Relaxed structures: CuTe

Sheets with different numbers of (001) layers were taken from layered CuTe, stacked as in the bulk. Each sheet stands free in vacuum, and its atoms and in-plane lattice relaxed.

CuTe (Pmmn), relaxed in PBE+D3(BJ) (GPAW):
{"group": "Pmmn", "origin": 2, "cell": {"a": 3.131, "b": 3.998, "c": 6.783}, "sites": [["Cu", "2b", 0.25, 0.75, 0.5451], ["Te", "2a", 0.25, 0.25, 0.7869]]}

CuTe (Pmmn), relaxed in PBE+D3 (CP2K):
{"group": "Pmmn", "origin": 2, "cell": {"a": 3.192, "b": 4.034, "c": 7.075}, "sites": [["Cu", "2b", 0.25, 0.75, 0.5444], ["Te", "2a", 0.25, 0.25, 0.7775]]}

A sheet of CuTe (Pmmn), 1 layer, relaxed in PBE+D3 (CP2K):
4
Lattice="3.2456 0 0 0 3.9671 0 0 0 16.893" pbc="T T F"
Te 0 0 6.474
Cu 0 1.984 8.193
Cu 1.623 0 8.7
Te 1.623 1.984 10.419

A sheet of CuTe (Pmmn), 2 layers, relaxed in PBE+D3 (CP2K):
8
Lattice="3.231 0 0 0 3.9908 0 0 0 23.6762" pbc="T T F"
Te 0 0 6.313
Cu 0 1.995 8.022
Cu 1.615 0 8.55
Te 1.615 1.995 10.244
Te 0 0 13.432
Cu 0 1.995 15.126
Cu 1.615 0 15.655
Te 1.615 1.995 17.363

A sheet of CuTe (Pmmn), 3 layers, relaxed in PBE+D3(BJ) (GPAW):
12
Lattice="3.1429 0 0 0 3.9899 0 0 0 30.4594" pbc="T T F"
Te 0 0 6.498
Cu 0 1.995 8.156
Cu 1.571 0 8.752
Te 1.571 1.995 10.394
Te 0 0 13.285
Cu 0 1.995 14.929
Cu 1.571 0 15.531
Te 1.571 1.995 17.174
Te 0 0 20.065
Cu 0 1.995 21.708
Cu 1.571 0 22.303
Te 1.571 1.995 23.961

A sheet of CuTe (Pmmn), 3 layers, relaxed in PBE+D3 (CP2K):
12
Lattice="3.2175 0 0 0 4.0217 0 0 0 30.4594" pbc="T T F"
Te 0 0 6.307
Cu 0 2.011 7.997
Cu 1.609 0 8.56
Te 1.609 2.011 10.225
Te 0 0 13.278
Cu 0 2.011 14.936
Cu 1.609 0 15.524
Te 1.609 2.011 17.181
Te 0 0 20.234
Cu 0 2.011 21.9
Cu 1.609 0 22.462
Te 1.609 2.011 24.152
